Relaxed structures: SrRuO3

Biaxial strain was applied to SrRuO3 in the (100) plane. Positive strain is tensile. Indices refer to the conventional cell of the ordered crystal (I4/mcm). The atoms and the rest of the lattice relaxed, so that the only stress is the imposed one.

SrRuO3 (I4/mcm), -0.8% biaxial strain in the (100) plane, spin-polarized, relaxed in PBE (Quantum ESPRESSO):
{"group": "Ibam", "cell": {"a": 5.512, "b": 5.598, "c": 7.968}, "sites": [["O", "4a", 0, 0, 0.25], ["O", "8j", 0.2027, 0.296, 0], ["Ru", "4c", 0, 0, 0], ["Sr", "4b", 0, 0.5, 0.25]]}

SrRuO3 (I4/mcm), -1.6% biaxial strain in the (100) plane, spin-polarized, relaxed in PBE (Quantum ESPRESSO):
{"group": "Ibam", "cell": {"a": 5.467, "b": 5.641, "c": 7.904}, "sites": [["O", "4a", 0, 0, 0.25], ["O", "8j", 0.2027, 0.2947, 0], ["Ru", "4c", 0, 0, 0], ["Sr", "4b", 0, 0.5, 0.25]]}

SrRuO3 (I4/mcm), -2.4% biaxial strain in the (100) plane, spin-polarized, relaxed in PBE (Quantum ESPRESSO):
{"group": "Ibam", "cell": {"a": 5.423, "b": 5.686, "c": 7.84}, "sites": [["O", "4a", 0, 0, 0.25], ["O", "8j", 0.2026, 0.2935, 0], ["Ru", "4c", 0, 0, 0], ["Sr", "4b", 0, 0.5, 0.25]]}

SrRuO3 (I4/mcm), -2.4% biaxial strain in the (100) plane, other dimensions held, spin-polarized, relaxed in PBE (Quantum ESPRESSO):
{"group": "Ibam", "cell": {"a": 5.423, "b": 5.556, "c": 7.84}, "sites": [["O", "4a", 0, 0, 0.25], ["O", "8j", 0.2014, 0.2965, 0], ["Ru", "4c", 0, 0, 0], ["Sr", "4b", 0, 0.5, 0.25]]}
